Relaxed structures: Ba3HfMn2O9

Shear strain was applied to Ba3HfMn2O9 between [0001] and [11-20]. The strain is the decrease of the right angle between them, in hundredths of a radian. Indices refer to the conventional cell of the ordered crystal (P-3m1). On the cubic axes of the simpler crystal in which Mn and Hf aren't told apart, [0001] is of the type <111> and [11-20] is of the type <110>. Only the atoms relaxed in the strained cells.

Ba3HfMn2O9 (P-3m1), spin-polarized, relaxed in r2SCAN (VASP):
{"group": "P-3m1", "cell": {"a": 5.626, "c": 6.905}, "sites": [["Ba", "1a", 0, 0, 0], ["Ba", "2d", "1/3", "2/3", 0.3227], ["Hf", "1b", 0, 0, 0.5], ["Mn", "2d", "1/3", "2/3", 0.8368], ["O", "3e", 0, 0.5, 0], ["O", "6i", 0.1733, 0.3466, 0.6747]]}

Ba3HfMn2O9 (P-3m1), spin-polarized, relaxed in PBEsol (VASP):
{"group": "P-3m1", "cell": {"a": 5.584, "c": 6.854}, "sites": [["Ba", "1a", 0, 0, 0], ["Ba", "2d", "1/3", "2/3", 0.3232], ["Hf", "1b", 0, 0, 0.5], ["Mn", "2d", "1/3", "2/3", 0.8387], ["O", "3e", 0, 0.5, 0], ["O", "6i", 0.1737, 0.3474, 0.6755]]}

Ba3HfMn2O9 (P-3m1), +1.5% shear strain between [0001] and [11-20], spin-polarized, relaxed in r2SCAN (VASP):
15
Lattice="0.0211 2.8129 -4.8721 0.0211 2.8129 4.8721 6.9052 0.0518 0" pbc="T T T"
O 2.267 2.83 -3.184
O 6.915 1.458 -2.436
Mn 1.148 2.826 -1.624
Ba 4.698 2.845 -1.624
O 2.256 1.481 -0.845
O 2.278 4.182 -0.843
Ba 0 0 0
Hf 3.453 0.026 0
O 0.021 2.814 0
O 4.669 1.495 0.843
O 4.691 4.196 0.845
Ba 2.249 2.833 1.624
Mn 5.799 2.851 1.624
O 0.011 1.407 2.437
O 4.68 2.848 3.184

Ba3HfMn2O9 (P-3m1), +1.5% shear strain between [0001] and [11-20], spin-polarized, relaxed in PBEsol (VASP):
{"group": "P-1", "cell": {"a": 5.584, "b": 5.584, "c": 6.855, "alpha": 90.43, "beta": 90.43, "gamma": 120.0}, "sites": [["Ba", "1a", 0, 0, 0], ["Ba", "2i", 0.3326, 0.6659, 0.3231], ["Hf", "1b", 0, 0, 0.5], ["Mn", "2i", 0.3344, 0.6677, 0.8387], ["O", "1c", 0, 0.5, 0], ["O", "1d", 0.5, 0, 0], ["O", "1e", 0.5, 0.5, 0], ["O", "2i", 0.1738, 0.8264, 0.6755], ["O", "2i", 0.174, 0.348, 0.6756], ["O", "2i", 0.3468, 0.1733, 0.3247]]}

Ba3HfMn2O9 (P-3m1), +3% shear strain between [0001] and [11-20], spin-polarized, relaxed in r2SCAN (VASP):
15
Lattice="0.0422 2.8129 -4.8721 0.0422 2.8129 4.8721 6.9052 0.1036 0" pbc="T T T"
O 2.288 2.847 -3.183
O 0.021 1.406 -2.436
Mn 1.17 2.839 -1.624
Ba 4.719 2.877 -1.624
O 2.266 1.5 -0.847
O 2.311 4.201 -0.842
Ba 0 0 0
Hf 3.453 0.052 0
O 0.042 2.813 0
O 4.679 1.529 0.842
O 4.723 4.229 0.847
Ba 2.271 2.853 1.624
Mn 5.82 2.891 1.624
O 0.021 1.405 2.435
O 4.701 2.883 3.184

Ba3HfMn2O9 (P-3m1), +3% shear strain between [0001] and [11-20], spin-polarized, relaxed in PBEsol (VASP):
15
Lattice="0.0419 2.7922 -4.8362 0.0419 2.7922 4.8362 6.8544 0.1028 0" pbc="T T T"
O 2.266 2.826 -3.156
O 0.021 1.395 -2.418
Mn 1.148 2.82 -1.612
Ba 4.68 2.854 -1.612
O 2.245 1.494 -0.843
O 2.289 4.168 -0.838
Ba 0 0 0
Hf 3.427 0.052 0
O 0.042 2.792 0
O 4.649 1.519 0.838
O 4.693 4.194 0.843
Ba 2.258 2.833 1.612
Mn 5.791 2.868 1.612
O 0.02 1.395 2.417
O 4.672 2.861 3.156

Ba3HfMn2O9 (P-3m1), +4.5% shear strain between [0001] and [11-20], spin-polarized, relaxed in r2SCAN (VASP):
15
Lattice="0.0633 2.8129 -4.8721 0.0633 2.8129 4.8721 6.9052 0.1554 0" pbc="T T T"
O 2.31 2.863 -3.184
O 6.999 4.373 -2.437
Mn 1.192 2.853 -1.624
Ba 4.739 2.909 -1.624
O 2.277 1.519 -0.848
O 2.343 4.22 -0.842
Ba 0 0 0
Hf 3.453 0.078 0
O 0.063 2.813 0
O 4.688 1.562 0.841
O 4.755 4.262 0.848
Ba 2.293 2.872 1.624
Mn 5.841 2.93 1.624
O 0.095 4.218 2.437
O 4.722 2.918 3.184

Ba3HfMn2O9 (P-3m1), +4.5% shear strain between [0001] and [11-20], spin-polarized, relaxed in PBEsol (VASP):
15
Lattice="0.0628 2.7922 -4.8362 0.0628 2.7922 4.8362 6.8544 0.1542 0" pbc="T T T"
O 2.287 2.844 -3.157
O 6.948 4.341 -2.419
Mn 1.17 2.834 -1.611
Ba 4.701 2.885 -1.612
O 2.255 1.513 -0.844
O 2.321 4.188 -0.837
Ba 0 0 0
Hf 3.428 0.078 0
O 0.063 2.792 0
O 4.658 1.551 0.837
O 4.725 4.226 0.845
Ba 2.279 2.854 1.612
Mn 5.811 2.906 1.612
O 0.094 4.187 2.418
O 4.693 2.895 3.157
